Tetragonal GeSn5N8 from first principles

This crystal was derived from GeSi5N8 (I-4; itself made from Si3N4 by substitution) by replacing Si by Sn.

VASP relaxed the cell in PBE, with PBE PAW potentials (N, Ge_d, Sn_d), a 520 eV cutoff, Gaussian smearing of 0.02 eV. That geometry also served for the hybrid HSE06@PBE (GPAW). A copy was also relaxed with the machine-learned potential PET-OMat-S.

Computing times, on virtual CPUs of a shared server
Method | k-points | One run
PBE (VASP) | 6×6×6 | not given
HSE06@PBE (GPAW) | 3×3×3 | 4.4 min on 6 CPUs
PET-OMat-S | n/a | under 1 s on 1 CPU
One run is the wall time to compute the 14-atom cell from scratch, at fixed geometry with those k-points, plus any analysis of its bands, orbitals and charges, which differs between methods.

Tetragonal, I-4 (No. 82), with a = 7.479 Å, c = 7.335 Å
N 8g (0.220, 0.009, 0.130), 8g (0.235, 0.496, 0.108)
Sn 2c (0, 1/2, 1/4), 8g (0.360, 0.252, 0.130)
Ge 2a (0, 0, 0)

Sn has 4 N at 2.04 to 2.10 Å; Ge has 4 N at 1.90 Å.

Band gap (eV): PBE gives 0.24, HSE06@PBE gives 0.81
Formation energy (eV/atom): PBE gives 0.310, PET-OMat-S gives 0.241
Volume per atom (Å³): PBE gives 14.65, PET-OMat-S gives 14.70
Bulk modulus (GPa): PET-OMat-S gives 90

The PBE gap is so narrow that the bands may be crossed or inverted.

At 0 K, PET-OMat-S finds no imaginary vibration at the zone centre. In PBE it is unstable against its elements.